Relaxed structures: La3PdGe3

One point defect at a time was put into La3PdGe3: Ge vacancy (next to 2 Ge); Pd vacancy; La vacancy (next to 5 Ge and 2 Pd). The perfect cell has 35 atoms. Its lattice was held, and the atoms relaxed.

La3PdGe3 (Imm2), relaxed in PBEsol:
{"group": "Imm2", "cell": {"a": 4.227, "b": 4.328, "c": 18.79}, "sites": [["Ge", "2a", 0, 0, 0.5398], ["Ge", "2a", 0, 0, 0.8264], ["Ge", "2b", 0, 0.5, 0.2442], ["La", "2a", 0, 0, 0.3673], ["La", "2a", 0, 0, 0.9995], ["La", "2b", 0, 0.5, 0.6816], ["Pd", "2b", 0, 0.5, 0.1152]]}

A neutral Ge vacancy (next to 2 Ge) in La3PdGe3 (Imm2), 35-atom cell, relaxed in r2SCAN:
34
Lattice="8.5633 -4.4136 0 4.2816 8.8272 0 -6.4225 -2.2068 9.4734" pbc="T T T"
La 0 0 0.183
Ge 6.411 -2.205 0.736
Ge 2.157 2.196 0.726
Ge 6.422 2.207 0.73
Ge 10.687 2.217 0.726
Ge 6.434 6.618 0.736
Pd 4.282 -2.207 2.181
Pd 0.01 2.212 2.189
Pd 4.293 2.21 2.231
Pd 8.552 2.204 2.231
Pd 4.272 6.615 2.189
La 6.423 -4.427 3.443
La 2.141 0.013 3.443
La 6.426 0.034 3.413
La 2.141 4.414 3.401
La 6.419 4.38 3.413
Ge 0.044 -2.211 4.626
Ge 4.282 -2.207 4.617
Ge -0.043 2.211 4.626
Ge 4.286 2.21 4.708
Ge 8.559 2.204 4.708
Ge -2.098 -2.206 6.143
Ge 2.098 2.206 6.143
Ge 2.148 -2.291 6.23
Ge -2.148 2.291 6.23
La 4.342 -4.418 6.898
La 0 0 6.921
La 4.221 0.005 6.898
La 0.046 4.433 6.902
La 4.236 4.394 6.902
La -2.124 -2.196 9.471
La 2.141 -2.21 9.467
La -2.141 2.21 9.467
La 2.124 2.196 9.471

A neutral Ge vacancy (next to 2 Ge) in La3PdGe3 (Imm2), 35-atom cell, relaxed in PBEsol:
34
Lattice="8.4532 -4.3282 0 4.2266 8.6563 0 -6.3399 -2.1641 9.3948" pbc="T T T"
La 0 0 0.138
Ge 6.327 -2.157 0.739
Ge 2.133 2.154 0.74
Ge 6.34 2.164 0.727
Ge 10.547 2.175 0.74
Ge 6.352 6.485 0.739
Pd 4.227 -2.164 2.168
Pd 0.006 2.167 2.167
Pd 4.243 2.167 2.209
Pd 8.437 2.161 2.209
Pd 4.221 6.489 2.167
La 6.336 -4.342 3.411
La 2.117 0.014 3.411
La 6.335 0.023 3.372
La 2.113 4.328 3.376
La 6.344 4.306 3.372
Ge 0.042 -2.169 4.592
Ge 4.227 -2.164 4.595
Ge -0.042 2.169 4.592
Ge 4.242 2.173 4.668
Ge 8.438 2.155 4.668
Ge -2.073 -2.171 6.079
Ge 2.073 2.171 6.079
Ge 2.125 -2.224 6.159
Ge -2.125 2.224 6.159
La 4.269 -4.353 6.878
La 0 0 6.9
La 4.184 0.024 6.878
La 4.2 4.297 6.881
La 0.027 4.36 6.881
La -2.103 -2.159 9.351
La 2.117 -2.164 9.369
La -2.117 2.164 9.369
La 2.103 2.159 9.351

A neutral Pd vacancy in La3PdGe3 (Imm2), 35-atom cell, relaxed in r2SCAN:
34
Lattice="8.5633 -4.4136 0 4.2816 8.8272 0 -6.4225 -2.2068 9.4734" pbc="T T T"
La 0.019 0.005 0.036
La 8.563 0 0.015
La 8.544 4.409 0.036
La 4.275 0.054 0.052
La 4.288 4.36 0.052
Ge 6.42 -2.209 0.74
Ge 10.706 2.209 0.74
Ge 2.149 2.216 0.753
Ge 6.415 2.197 0.753
Ge 6.422 6.62 0.759
Pd 4.292 -2.176 2.183
Pd 0.003 2.207 2.194
Pd 8.56 2.207 2.194
Pd 4.272 6.59 2.183
La 2.122 -0.006 3.441
La 6.442 -0.01 3.442
La 2.121 4.424 3.442
La 6.442 4.42 3.441
La 6.422 -4.414 3.462
Ge 4.282 2.207 4.496
Ge 0.003 -2.205 4.618
Ge 4.279 -2.209 4.618
Ge -0.007 2.206 4.63
Ge 8.571 2.208 4.63
Ge 2.17 2.214 6.143
Ge 6.393 2.2 6.143
Ge -2.138 -2.208 6.242
Ge 2.141 -2.207 6.19
Ge -2.144 2.208 6.242
La 4.269 -4.418 6.932
La 0.012 0.005 6.932
La 4.282 0.003 6.922
La 0 4.414 6.929
La 4.281 4.411 6.922

A neutral Pd vacancy in La3PdGe3 (Imm2), 35-atom cell, relaxed in PBEsol:
34
Lattice="8.4532 -4.3282 0 4.2266 8.6563 0 -6.3399 -2.1641 9.3948" pbc="T T T"
La 0.023 0.008 0.007
La 4.221 0.047 0.025
La 8.453 0 0
La 4.232 4.281 0.025
La 8.43 4.32 0.007
Ge 6.334 -2.169 0.735
Ge 10.572 2.169 0.735
Ge 2.143 2.176 0.795
Ge 6.311 2.152 0.795
Ge 6.34 6.492 0.754
Pd 4.235 -2.141 2.165
Pd -0.001 2.161 2.168
Pd 8.455 2.167 2.168
Pd 4.218 6.469 2.165
La 6.34 -4.328 3.429
La 2.092 -0.013 3.413
La 6.361 -0.017 3.411
La 2.092 4.345 3.411
La 6.362 4.341 3.413
Ge 4.227 2.164 4.417
Ge 0.002 -2.159 4.593
Ge 4.225 -2.169 4.593
Ge -0.009 2.16 4.598
Ge 8.462 2.168 4.598
Ge 2.113 -2.164 6.138
Ge 2.143 2.171 6.067
Ge 6.311 2.158 6.067
Ge -2.109 -2.164 6.166
Ge -2.118 2.164 6.166
La 4.213 -4.335 6.91
La 0.014 0.006 6.91
La 4.227 0.014 6.888
La 0 4.328 6.901
La 4.227 4.315 6.888

A neutral La vacancy (next to 5 Ge and 2 Pd) in La3PdGe3 (Imm2), 35-atom cell, relaxed in r2SCAN:
34
Lattice="8.5633 -4.4136 0 4.2816 8.8272 0 -6.4225 -2.2068 9.4734" pbc="T T T"
La 4.301 0.001 0.02
La 8.557 -0.011 0.033
La 4.288 4.425 0.033
La 8.544 4.413 0.02
Ge 2.145 2.237 0.747
Ge 10.699 2.176 0.747
Ge 6.389 -2.155 0.79
Ge 6.422 2.207 0.784
Ge 6.456 6.569 0.79
Pd 0.004 2.182 2.126
Pd 4.278 6.646 2.126
Pd 4.282 -2.207 2.238
Pd 4.262 2.192 2.176
Pd 8.583 2.222 2.176
La 6.483 -4.405 3.359
La 2.08 -0.009 3.359
La 6.439 -0.007 3.455
La 2.141 4.414 3.455
La 6.406 4.42 3.455
Ge 0.006 -2.245 4.602
Ge -0.006 2.245 4.602
Ge 4.255 2.197 4.603
Ge 8.59 2.217 4.603
Ge 4.282 -2.207 4.669
Ge 6.422 2.207 6.052
Ge -2.131 -2.224 6.201
Ge 2.16 -2.193 6.224
Ge -2.16 2.193 6.224
Ge 2.131 2.224 6.201
La 0 0 6.906
La 4.229 -4.467 6.975
La 4.334 0.053 6.975
La 4.336 4.37 6.987
La -0.054 4.458 6.987

A neutral La vacancy (next to 5 Ge and 2 Pd) in La3PdGe3 (Imm2), 35-atom cell, relaxed in PBEsol:
34
Lattice="8.4532 -4.3282 0 4.2266 8.6563 0 -6.3399 -2.1641 9.3948" pbc="T T T"
La 8.445 -0.001 0.001
La 4.235 4.329 0.001
Ge 10.579 2.149 0.732
Ge 2.101 2.179 0.732
Ge 6.33 -2.142 0.775
Ge 6.34 2.164 0.802
Ge 6.35 6.47 0.775
Pd 0.006 2.143 2.112
Pd 4.221 6.514 2.112
Pd 4.227 -2.164 2.193
Pd 4.19 2.133 2.151
Pd 8.49 2.195 2.151
La 6.389 -4.316 3.368
La 2.065 -0.012 3.368
La 6.354 -0.001 3.431
La 2.113 4.328 3.431
La 6.326 4.33 3.431
Ge 0.006 -2.202 4.575
Ge 4.227 -2.164 4.62
Ge -0.006 2.202 4.575
Ge 4.196 2.159 4.569
Ge 8.484 2.169 4.569
Ge 6.34 2.164 6.004
Ge -2.097 -2.182 6.139
Ge 2.097 2.182 6.139
Ge 2.128 -2.149 6.154
Ge -2.128 2.149 6.154
La 4.182 -4.38 6.934
La 0 0 6.884
La 4.271 0.052 6.934
La 4.277 4.28 6.948
La -0.05 4.376 6.948
La -2.074 -2.166 9.388
La 2.074 2.166 9.388
